Relaxed structures: Ga5AlAs4Sb2

In Ga5AlAs4Sb2, one Ga atom in 20 (site 1 of 5) was replaced by Zn or In. All runs used one cell of 48 atoms, in which the atoms and the lattice relaxed.

Ga5AlAs4Sb2 (P3m1), relaxed in optPBE-vdW (VASP):
{"group": "P3m1", "cell": {"a": 4.182, "c": 20.718}, "sites": [["Al", "1a", 0, 0, 0.1706], ["As", "1a", 0, 0, 0.7084], ["As", "1b", "1/3", "2/3", 0.2079], ["As", "1b", "1/3", "2/3", 0.5485], ["As", "1b", "1/3", "2/3", 0.8687], ["Ga", "1a", 0, 0, 0.5102], ["Ga", "1a", 0, 0, 0.8298], ["Ga", "1b", "1/3", "2/3", 0.3293], ["Ga", "1b", "1/3", "2/3", 0.6705], ["Ga", "1b", "1/3", "2/3", 0.9891], ["Sb", "1a", 0, 0, 0.0398], ["Sb", "1a", 0, 0, 0.3791]]}

Ga5AlAs4Sb2 (P3m1), relaxed in r2SCAN+D3(BJ)-ATM+SOC (our DFT code):
{"group": "P3m1", "cell": {"a": 4.093, "c": 20.256}, "sites": [["Al", "1a", 0, 0, 0.1709], ["As", "1a", 0, 0, 0.7084], ["As", "1c", "2/3", "1/3", 0.2085], ["As", "1c", "2/3", "1/3", 0.5482], ["As", "1c", "2/3", "1/3", 0.8684], ["Ga", "1a", 0, 0, 0.5102], ["Ga", "1a", 0, 0, 0.83], ["Ga", "1c", "2/3", "1/3", 0.3297], ["Ga", "1c", "2/3", "1/3", 0.6699], ["Ga", "1c", "2/3", "1/3", 0.989], ["Sb", "1a", 0, 0, 0.0394], ["Sb", "1a", 0, 0, 0.3794]]}

Ga5AlAs4Sb2 (P3m1), relaxed in HISS (our DFT code):
{"group": "P3m1", "cell": {"a": 4.086, "c": 20.235}, "sites": [["Al", "1a", 0, 0, 0.8293], ["As", "1a", 0, 0, 0.2915], ["As", "1c", "2/3", "1/3", 0.1312], ["As", "1c", "2/3", "1/3", 0.4519], ["As", "1c", "2/3", "1/3", 0.7912], ["Ga", "1a", 0, 0, 0.1699], ["Ga", "1a", 0, 0, 0.4905], ["Ga", "1c", "2/3", "1/3", 0.0103], ["Ga", "1c", "2/3", "1/3", 0.3302], ["Ga", "1c", "2/3", "1/3", 0.6701], ["Sb", "1a", 0, 0, 0.621], ["Sb", "1a", 0, 0, 0.9608]]}

Ga5AlAs4Sb2 (P3m1), relaxed in HSE06 (our DFT code):
{"group": "P3m1", "cell": {"a": 4.116, "c": 20.371}, "sites": [["Al", "1a", 0, 0, 0.1707], ["As", "1a", 0, 0, 0.7086], ["As", "1c", "2/3", "1/3", 0.2083], ["As", "1c", "2/3", "1/3", 0.548], ["As", "1c", "2/3", "1/3", 0.8691], ["Ga", "1a", 0, 0, 0.5092], ["Ga", "1a", 0, 0, 0.8303], ["Ga", "1c", "2/3", "1/3", 0.3295], ["Ga", "1c", "2/3", "1/3", 0.6698], ["Ga", "1c", "2/3", "1/3", 0.9902], ["Sb", "1a", 0, 0, 0.0396], ["Sb", "1a", 0, 0, 0.3787]]}

Ga5AlAs4Sb2 (P3m1), relaxed in LDA (CP2K):
{"group": "P3m1", "cell": {"a": 4.072, "c": 20.142}, "sites": [["Al", "1a", 0, 0, 0.8293], ["As", "1a", 0, 0, 0.2916], ["As", "1c", "2/3", "1/3", 0.1315], ["As", "1c", "2/3", "1/3", 0.4518], ["As", "1c", "2/3", "1/3", 0.7915], ["Ga", "1a", 0, 0, 0.17], ["Ga", "1a", 0, 0, 0.49], ["Ga", "1c", "2/3", "1/3", 0.0107], ["Ga", "1c", "2/3", "1/3", 0.33], ["Ga", "1c", "2/3", "1/3", 0.6701], ["Sb", "1a", 0, 0, 0.6208], ["Sb", "1a", 0, 0, 0.9606]]}

Zn substituting for Ga (site 1 of 5) in Ga5AlAs4Sb2 (P3m1), 1 in 20, relaxed in r2SCAN (our DFT code):
{"group": "P3m1", "cell": {"a": 8.185, "c": 20.426}, "sites": [["Al", "1c", "2/3", "1/3", 0.8297], ["Al", "3d", 0.1665, 0.333, 0.8296], ["As", "1a", 0, 0, 0.1326], ["As", "1a", 0, 0, 0.4503], ["As", "1a", 0, 0, 0.7914], ["As", "1c", "2/3", "1/3", 0.2921], ["As", "3d", 0.0013, 0.5007, 0.4502], ["As", "3d", 0.1649, 0.3299, 0.2918], ["As", "3d", 0.5, 0, 0.1316], ["As", "3d", 0.5001, 0.0002, 0.7918], ["Ga", "1a", 0, 0, 0.0137], ["Ga", "1a", 0, 0, 0.6708], ["Ga", "1c", "2/3", "1/3", 0.1717], ["Ga", "1c", "2/3", "1/3", 0.487], ["Ga", "3d", 0.0061, 0.503, 0.3275], ["Ga", "3d", 0.1651, 0.3302, 0.4885], ["Ga", "3d", 0.1674, 0.3349, 0.1725], ["Ga", "3d", 0.5, 0.0001, 0.0127], ["Ga", "3d", 0.5003, 0.0005, 0.6714], ["Sb", "1c", "2/3", "1/3", 0.619], ["Sb", "1c", "2/3", "1/3", 0.9605], ["Sb", "3d", 0.1664, 0.3328, 0.9607], ["Sb", "3d", 0.1671, 0.3342, 0.6198], ["Zn", "1a", 0, 0, 0.3294]]}

Zn substituting for Ga (site 1 of 5) in Ga5AlAs4Sb2 (P3m1), 1 in 20, relaxed in PBEsol (our DFT code):
{"group": "P3m1", "cell": {"a": 8.164, "c": 20.374}, "sites": [["Al", "1c", "2/3", "1/3", 0.8297], ["Al", "3d", 0.1665, 0.333, 0.8296], ["As", "1a", 0, 0, 0.1329], ["As", "1a", 0, 0, 0.4498], ["As", "1a", 0, 0, 0.7912], ["As", "1c", "2/3", "1/3", 0.2925], ["As", "3d", 0.0015, 0.5008, 0.4501], ["As", "3d", 0.1644, 0.3287, 0.2921], ["As", "3d", 0.5, 0, 0.1319], ["As", "3d", 0.5001, 0.0002, 0.7917], ["Ga", "1a", 0, 0, 0.0138], ["Ga", "1a", 0, 0, 0.6706], ["Ga", "1c", "2/3", "1/3", 0.1719], ["Ga", "1c", "2/3", "1/3", 0.4868], ["Ga", "3d", 0.0062, 0.5031, 0.3275], ["Ga", "3d", 0.1651, 0.3301, 0.4885], ["Ga", "3d", 0.1674, 0.3349, 0.1725], ["Ga", "3d", 0.5, 0, 0.0127], ["Ga", "3d", 0.5004, 0.0007, 0.6712], ["Sb", "1c", "2/3", "1/3", 0.6186], ["Sb", "1c", "2/3", "1/3", 0.9605], ["Sb", "3d", 0.1663, 0.3327, 0.9606], ["Sb", "3d", 0.1672, 0.3343, 0.6195], ["Zn", "1a", 0, 0, 0.3294]]}

Zn substituting for Ga (site 1 of 5) in Ga5AlAs4Sb2 (P3m1), 1 in 20, relaxed in optPBE-vdW (VASP):
{"group": "P3m1", "cell": {"a": 8.327, "c": 20.804}, "sites": [["Al", "1c", "2/3", "1/3", 0.8299], ["Al", "3d", 0.1665, 0.333, 0.8298], ["As", "1a", 0, 0, 0.1322], ["As", "1a", 0, 0, 0.4503], ["As", "1a", 0, 0, 0.7921], ["As", "1c", "2/3", "1/3", 0.292], ["As", "3d", 0.0015, 0.5008, 0.4502], ["As", "3d", 0.1647, 0.3294, 0.2915], ["As", "3d", 0.5001, 0.0001, 0.1311], ["As", "3d", 0.5001, 0.0002, 0.7925], ["Ga", "1a", 0, 0, 0.0133], ["Ga", "1a", 0, 0, 0.6712], ["Ga", "1c", "2/3", "1/3", 0.1715], ["Ga", "1c", "2/3", "1/3", 0.4871], ["Ga", "3d", 0.0064, 0.5032, 0.3275], ["Ga", "3d", 0.1651, 0.3301, 0.4889], ["Ga", "3d", 0.1676, 0.3351, 0.1721], ["Ga", "3d", 0.5, 0.0001, 0.0121], ["Ga", "3d", 0.5004, 0.0007, 0.6718], ["Sb", "1c", "2/3", "1/3", 0.6193], ["Sb", "1c", "2/3", "1/3", 0.96], ["Sb", "3d", 0.1663, 0.3327, 0.9602], ["Sb", "3d", 0.1671, 0.3343, 0.6203], ["Zn", "1a", 0, 0, 0.3296]]}

Zn substituting for Ga (site 1 of 5) in Ga5AlAs4Sb2 (P3m1), 1 in 20, relaxed in r2SCAN+D3(BJ)-ATM+SOC (our DFT code):
{"group": "P3m1", "cell": {"a": 8.155, "c": 20.331}, "sites": [["Al", "1c", "2/3", "1/3", 0.8295], ["Al", "3d", 0.1665, 0.333, 0.8294], ["As", "1a", 0, 0, 0.1326], ["As", "1a", 0, 0, 0.4504], ["As", "1a", 0, 0, 0.7913], ["As", "1c", "2/3", "1/3", 0.2922], ["As", "3d", 0.0013, 0.5007, 0.4504], ["As", "3d", 0.1649, 0.3298, 0.2919], ["As", "3d", 0.5, 0.0001, 0.1316], ["As", "3d", 0.5001, 0.0002, 0.7917], ["Ga", "1a", 0, 0, 0.0135], ["Ga", "1a", 0, 0, 0.6706], ["Ga", "1c", "2/3", "1/3", 0.1717], ["Ga", "1c", "2/3", "1/3", 0.4873], ["Ga", "3d", 0.0059, 0.5029, 0.3278], ["Ga", "3d", 0.1651, 0.3302, 0.4887], ["Ga", "3d", 0.1674, 0.3348, 0.1724], ["Ga", "3d", 0.5, 0.0001, 0.0125], ["Ga", "3d", 0.5003, 0.0006, 0.6712], ["Sb", "1c", "2/3", "1/3", 0.619], ["Sb", "1c", "2/3", "1/3", 0.9604], ["Sb", "3d", 0.1664, 0.3328, 0.9605], ["Sb", "3d", 0.1671, 0.3342, 0.6199], ["Zn", "1a", 0, 0, 0.3296]]}

Zn substituting for Ga (site 1 of 5) in Ga5AlAs4Sb2 (P3m1), 1 in 20, relaxed in HSE06 (our DFT code):
{"group": "P3m1", "cell": {"a": 8.205, "c": 20.45}, "sites": [["Al", "1c", "2/3", "1/3", 0.8296], ["Al", "3d", 0.1665, 0.333, 0.8294], ["As", "1a", 0, 0, 0.1324], ["As", "1a", 0, 0, 0.4511], ["As", "1a", 0, 0, 0.7914], ["As", "1c", "2/3", "1/3", 0.2922], ["As", "3d", 0.0014, 0.5007, 0.4505], ["As", "3d", 0.1653, 0.3307, 0.2917], ["As", "3d", 0.5, 0.0001, 0.1314], ["As", "3d", 0.5001, 0.0002, 0.7919], ["Ga", "1a", 0, 0, 0.0133], ["Ga", "1a", 0, 0, 0.6707], ["Ga", "1c", "2/3", "1/3", 0.1717], ["Ga", "1c", "2/3", "1/3", 0.4873], ["Ga", "3d", 0.0061, 0.5031, 0.3277], ["Ga", "3d", 0.1652, 0.3303, 0.4889], ["Ga", "3d", 0.1675, 0.335, 0.1723], ["Ga", "3d", 0.5, 0.0001, 0.0123], ["Ga", "3d", 0.5003, 0.0007, 0.6713], ["Sb", "1c", "2/3", "1/3", 0.6192], ["Sb", "1c", "2/3", "1/3", 0.9601], ["Sb", "3d", 0.1664, 0.3327, 0.9602], ["Sb", "3d", 0.1672, 0.3344, 0.6202], ["Zn", "1a", 0, 0, 0.3297]]}

Zn substituting for Ga (site 1 of 5) in Ga5AlAs4Sb2 (P3m1), 1 in 20, relaxed in LDA (CP2K):
{"group": "P3m1", "cell": {"a": 8.107, "c": 20.216}, "sites": [["Al", "1c", "2/3", "1/3", 0.8298], ["Al", "3d", 0.1665, 0.333, 0.8297], ["As", "1a", 0, 0, 0.1327], ["As", "1a", 0, 0, 0.4498], ["As", "1a", 0, 0, 0.7913], ["As", "1c", "2/3", "1/3", 0.2924], ["As", "3d", 0, 0.5, 0.1317], ["As", "3d", 0.0015, 0.5007, 0.4503], ["As", "3d", 0.1642, 0.3284, 0.2922], ["As", "3d", 0.5001, 0.0002, 0.7918], ["Ga", "1a", 0, 0, 0.0134], ["Ga", "1a", 0, 0, 0.6705], ["Ga", "1c", "2/3", "1/3", 0.1717], ["Ga", "1c", "2/3", "1/3", 0.4873], ["Ga", "3d", 0, 0.5, 0.0123], ["Ga", "3d", 0.006, 0.503, 0.3276], ["Ga", "3d", 0.1651, 0.3302, 0.4889], ["Ga", "3d", 0.1674, 0.3348, 0.1724], ["Ga", "3d", 0.5003, 0.0006, 0.671], ["Sb", "1c", "2/3", "1/3", 0.6188], ["Sb", "1c", "2/3", "1/3", 0.9605], ["Sb", "3d", 0.1663, 0.3327, 0.9606], ["Sb", "3d", 0.1671, 0.3342, 0.6197], ["Zn", "1a", 0, 0, 0.3295]]}

In substituting for Ga (site 1 of 5) in Ga5AlAs4Sb2 (P3m1), 1 in 20, relaxed in r2SCAN (our DFT code):
{"group": "P3m1", "cell": {"a": 8.244, "c": 20.402}, "sites": [["Al", "1c", "2/3", "1/3", 0.8293], ["Al", "3d", 0.1663, 0.3326, 0.8293], ["As", "1a", 0, 0, 0.1315], ["As", "1a", 0, 0, 0.4586], ["As", "1a", 0, 0, 0.7911], ["As", "1c", "2/3", "1/3", 0.2912], ["As", "3d", 0.0002, 0.5001, 0.4519], ["As", "3d", 0.1737, 0.3473, 0.289], ["As", "3d", 0.5, 0.0001, 0.7921], ["As", "3d", 0.5005, 0.0011, 0.1297], ["Ga", "1a", 0, 0, 0.0108], ["Ga", "1a", 0, 0, 0.6699], ["Ga", "1c", "2/3", "1/3", 0.1695], ["Ga", "1c", "2/3", "1/3", 0.4906], ["Ga", "3d", 0.001, 0.5005, 0.3301], ["Ga", "3d", 0.1678, 0.3357, 0.4922], ["Ga", "3d", 0.168, 0.3361, 0.1682], ["Ga", "3d", 0.5001, 0.0003, 0.0093], ["Ga", "3d", 0.5004, 0.0007, 0.6713], ["In", "1a", 0, 0, 0.3302], ["Sb", "1c", "2/3", "1/3", 0.6214], ["Sb", "1c", "2/3", "1/3", 0.96], ["Sb", "3d", 0.1663, 0.3325, 0.9605], ["Sb", "3d", 0.1675, 0.3351, 0.6223]]}

In substituting for Ga (site 1 of 5) in Ga5AlAs4Sb2 (P3m1), 1 in 20, relaxed in PBEsol (our DFT code):
{"group": "P3m1", "cell": {"a": 8.228, "c": 20.35}, "sites": [["Al", "1c", "2/3", "1/3", 0.8292], ["Al", "3d", 0.1662, 0.3324, 0.8292], ["As", "1a", 0, 0, 0.132], ["As", "1a", 0, 0, 0.4587], ["As", "1a", 0, 0, 0.7908], ["As", "1c", "2/3", "1/3", 0.2914], ["As", "3d", 0, 0.5, 0.452], ["As", "3d", 0.1736, 0.3473, 0.2891], ["As", "3d", 0.5, 0, 0.7922], ["As", "3d", 0.5006, 0.0011, 0.1301], ["Ga", "1a", 0, 0, 0.0114], ["Ga", "1a", 0, 0, 0.6696], ["Ga", "1c", "2/3", "1/3", 0.1695], ["Ga", "1c", "2/3", "1/3", 0.4902], ["Ga", "3d", 0.0007, 0.5003, 0.3302], ["Ga", "3d", 0.1679, 0.3358, 0.4916], ["Ga", "3d", 0.168, 0.336, 0.1682], ["Ga", "3d", 0.5001, 0.0003, 0.0097], ["Ga", "3d", 0.5004, 0.0008, 0.6714], ["In", "1a", 0, 0, 0.3302], ["Sb", "1c", "2/3", "1/3", 0.6211], ["Sb", "1c", "2/3", "1/3", 0.96], ["Sb", "3d", 0.1662, 0.3323, 0.9604], ["Sb", "3d", 0.1676, 0.3353, 0.622]]}

In substituting for Ga (site 1 of 5) in Ga5AlAs4Sb2 (P3m1), 1 in 20, relaxed in optPBE-vdW (VASP):
{"group": "P3m1", "cell": {"a": 8.383, "c": 20.788}, "sites": [["Al", "1c", "2/3", "1/3", 0.8294], ["Al", "3d", 0.1663, 0.3326, 0.8294], ["As", "1a", 0, 0, 0.1311], ["As", "1a", 0, 0, 0.4586], ["As", "1a", 0, 0, 0.7916], ["As", "1c", "2/3", "1/3", 0.291], ["As", "3d", 0.0002, 0.5001, 0.452], ["As", "3d", 0.1735, 0.3469, 0.2888], ["As", "3d", 0.5, 0.0001, 0.7927], ["As", "3d", 0.5005, 0.001, 0.1292], ["Ga", "1a", 0, 0, 0.0106], ["Ga", "1a", 0, 0, 0.6702], ["Ga", "1c", "2/3", "1/3", 0.1693], ["Ga", "1c", "2/3", "1/3", 0.4908], ["Ga", "3d", 0.0009, 0.5005, 0.3302], ["Ga", "3d", 0.1679, 0.3357, 0.4924], ["Ga", "3d", 0.1681, 0.3361, 0.168], ["Ga", "3d", 0.5001, 0.0002, 0.009], ["Ga", "3d", 0.5004, 0.0008, 0.6718], ["In", "1a", 0, 0, 0.3303], ["Sb", "1c", "2/3", "1/3", 0.6217], ["Sb", "1c", "2/3", "1/3", 0.9595], ["Sb", "3d", 0.1662, 0.3324, 0.9599], ["Sb", "3d", 0.1676, 0.3351, 0.6227]]}

In substituting for Ga (site 1 of 5) in Ga5AlAs4Sb2 (P3m1), 1 in 20, relaxed in r2SCAN+D3(BJ)-ATM+SOC (our DFT code):
{"group": "P3m1", "cell": {"a": 8.212, "c": 20.323}, "sites": [["Al", "1c", "2/3", "1/3", 0.8292], ["Al", "3d", 0.1663, 0.3326, 0.8292], ["As", "1a", 0, 0, 0.1319], ["As", "1a", 0, 0, 0.4586], ["As", "1a", 0, 0, 0.791], ["As", "1c", "2/3", "1/3", 0.2913], ["As", "3d", 0.0001, 0.5001, 0.4519], ["As", "3d", 0.1737, 0.3474, 0.2891], ["As", "3d", 0.5, 0.0001, 0.7922], ["As", "3d", 0.5005, 0.0011, 0.13], ["Ga", "1a", 0, 0, 0.0114], ["Ga", "1a", 0, 0, 0.6699], ["Ga", "1c", "2/3", "1/3", 0.1696], ["Ga", "1c", "2/3", "1/3", 0.49], ["Ga", "3d", 0.0009, 0.5004, 0.3301], ["Ga", "3d", 0.1679, 0.3358, 0.4916], ["Ga", "3d", 0.168, 0.3361, 0.1683], ["Ga", "3d", 0.5001, 0.0003, 0.0098], ["Ga", "3d", 0.5004, 0.0008, 0.6714], ["In", "1a", 0, 0, 0.3302], ["Sb", "1c", "2/3", "1/3", 0.621], ["Sb", "1c", "2/3", "1/3", 0.96], ["Sb", "3d", 0.1662, 0.3325, 0.9604], ["Sb", "3d", 0.1676, 0.3352, 0.622]]}

In substituting for Ga (site 1 of 5) in Ga5AlAs4Sb2 (P3m1), 1 in 20, relaxed in HISS (our DFT code):
{"group": "P3m1", "cell": {"a": 8.198, "c": 20.298}, "sites": [["Al", "1c", "2/3", "1/3", 0.8293], ["Al", "3d", 0.1663, 0.3327, 0.8293], ["As", "1a", 0, 0, 0.1314], ["As", "1a", 0, 0, 0.4584], ["As", "1a", 0, 0, 0.7909], ["As", "1c", "2/3", "1/3", 0.2914], ["As", "3d", 0.0003, 0.5001, 0.4521], ["As", "3d", 0.1733, 0.3467, 0.2892], ["As", "3d", 0.5001, 0.0001, 0.7918], ["As", "3d", 0.5005, 0.001, 0.1297], ["Ga", "1a", 0, 0, 0.0105], ["Ga", "1a", 0, 0, 0.6698], ["Ga", "1c", "2/3", "1/3", 0.1695], ["Ga", "1c", "2/3", "1/3", 0.4907], ["Ga", "3d", 0.0009, 0.5005, 0.3302], ["Ga", "3d", 0.1678, 0.3356, 0.4923], ["Ga", "3d", 0.168, 0.3359, 0.1682], ["Ga", "3d", 0.5002, 0.0003, 0.0091], ["Ga", "3d", 0.5004, 0.0008, 0.6711], ["In", "1a", 0, 0, 0.3302], ["Sb", "1c", "2/3", "1/3", 0.6214], ["Sb", "1c", "2/3", "1/3", 0.9602], ["Sb", "3d", 0.1663, 0.3326, 0.9606], ["Sb", "3d", 0.1675, 0.335, 0.6224]]}

In substituting for Ga (site 1 of 5) in Ga5AlAs4Sb2 (P3m1), 1 in 20, relaxed in HSE06 (our DFT code):
{"group": "P3m1", "cell": {"a": 8.257, "c": 20.425}, "sites": [["Al", "1c", "2/3", "1/3", 0.8294], ["Al", "3d", 0.1663, 0.3327, 0.8293], ["As", "1a", 0, 0, 0.1311], ["As", "1a", 0, 0, 0.4585], ["As", "1a", 0, 0, 0.7913], ["As", "1c", "2/3", "1/3", 0.2913], ["As", "3d", 0.0002, 0.5001, 0.4522], ["As", "3d", 0.1733, 0.3467, 0.2891], ["As", "3d", 0.5001, 0.0001, 0.7923], ["As", "3d", 0.5005, 0.001, 0.1294], ["Ga", "1a", 0, 0, 0.01], ["Ga", "1a", 0, 0, 0.67], ["Ga", "1c", "2/3", "1/3", 0.1693], ["Ga", "1c", "2/3", "1/3", 0.491], ["Ga", "3d", 0.0009, 0.5004, 0.3302], ["Ga", "3d", 0.1678, 0.3356, 0.4926], ["Ga", "3d", 0.168, 0.3359, 0.168], ["Ga", "3d", 0.5001, 0.0003, 0.0087], ["Ga", "3d", 0.5004, 0.0008, 0.6714], ["In", "1a", 0, 0, 0.3302], ["Sb", "1c", "2/3", "1/3", 0.6217], ["Sb", "1c", "2/3", "1/3", 0.9599], ["Sb", "3d", 0.1663, 0.3326, 0.9602], ["Sb", "3d", 0.1675, 0.335, 0.6227]]}

In substituting for Ga (site 1 of 5) in Ga5AlAs4Sb2 (P3m1), 1 in 20, relaxed in LDA (CP2K):
{"group": "P3m1", "cell": {"a": 8.168, "c": 20.2}, "sites": [["Al", "1c", "2/3", "1/3", 0.8293], ["Al", "3d", 0.1663, 0.3325, 0.8294], ["As", "1a", 0, 0, 0.1318], ["As", "1a", 0, 0, 0.4587], ["As", "1a", 0, 0, 0.791], ["As", "1c", "2/3", "1/3", 0.2914], ["As", "3d", 0.0001, 0.5, 0.4522], ["As", "3d", 0.1737, 0.3473, 0.2891], ["As", "3d", 0.5, 0, 0.7922], ["As", "3d", 0.5006, 0.0011, 0.1298], ["Ga", "1a", 0, 0, 0.011], ["Ga", "1a", 0, 0, 0.6696], ["Ga", "1c", "2/3", "1/3", 0.1695], ["Ga", "1c", "2/3", "1/3", 0.4905], ["Ga", "3d", 0.0007, 0.5003, 0.3303], ["Ga", "3d", 0.1679, 0.3358, 0.492], ["Ga", "3d", 0.168, 0.336, 0.168], ["Ga", "3d", 0.5001, 0.0003, 0.0093], ["Ga", "3d", 0.5004, 0.0007, 0.6711], ["In", "1a", 0, 0, 0.3302], ["Sb", "1c", "2/3", "1/3", 0.6213], ["Sb", "1c", "2/3", "1/3", 0.96], ["Sb", "3d", 0.1662, 0.3324, 0.9604], ["Sb", "3d", 0.1676, 0.3351, 0.6222]]}
